Relaxed structures: VSnSe4

A uniaxial stress strained a sheet of VSnSe4 in its plane, at right angles to a shortest lattice vector. Positive strain is tensile. The atoms and the rest of the lattice relaxed, so that the only stress is the imposed one.

A sheet of VSnSe4, spin-polarized, unstable to distortion according to a learned potential, relaxed in PBEsol (Quantum ESPRESSO):
6
Lattice="0 3.4666 0 -6.5734 0 0 0 0 16.0861" pbc="T T F"
Se -4.67 0 6.482
Se -1.014 1.733 6.548
V 0 0 8.043
Sn -3.287 1.733 8.043
Se -5.559 1.733 9.539
Se -1.904 0 9.604

A sheet of VSnSe4, -2% uniaxial strain in its plane, at right angles to a shortest lattice vector, spin-polarized, relaxed in PBEsol (Quantum ESPRESSO):
6
Lattice="0 3.483 0 -6.4403 0 0 0 0 16.0861" pbc="T T F"
Se -4.557 0 6.466
Se -0.986 1.741 6.537
V 0 0 8.043
Sn -3.22 1.741 8.043
Se -5.454 1.741 9.549
Se -1.884 0 9.62

A sheet of VSnSe4, -1% uniaxial strain in its plane, at right angles to a shortest lattice vector, spin-polarized, relaxed in PBEsol (Quantum ESPRESSO):
6
Lattice="0 3.4753 0 -6.506 0 0 0 0 16.0861" pbc="T T F"
Se -4.612 0 6.474
Se -1 1.738 6.543
V 0 0 8.043
Sn -3.253 1.738 8.043
Se -5.506 1.738 9.544
Se -1.894 0 9.612

A sheet of VSnSe4, +1% uniaxial strain in its plane, at right angles to a shortest lattice vector, spin-polarized, relaxed in PBEsol (Quantum ESPRESSO):
6
Lattice="0 3.4588 0 -6.6375 0 0 0 0 16.0861" pbc="T T F"
Se -4.724 0 6.49
Se -1.026 1.729 6.552
V 0 0 8.043
Sn -3.319 1.729 8.043
Se -5.611 1.729 9.534
Se -1.913 0 9.596

A sheet of VSnSe4, +2% uniaxial strain in its plane, at right angles to a shortest lattice vector, other dimensions held, spin-polarized, relaxed in PBEsol (Quantum ESPRESSO):
6
Lattice="0 3.4657 0 -6.7032 0 0 0 0 16.0861" pbc="T T F"
Se -4.776 0 6.5
Se -1.036 1.733 6.56
V 0 0 8.043
Sn -3.352 1.733 8.043
Se -5.667 1.733 9.526
Se -1.928 0 9.586
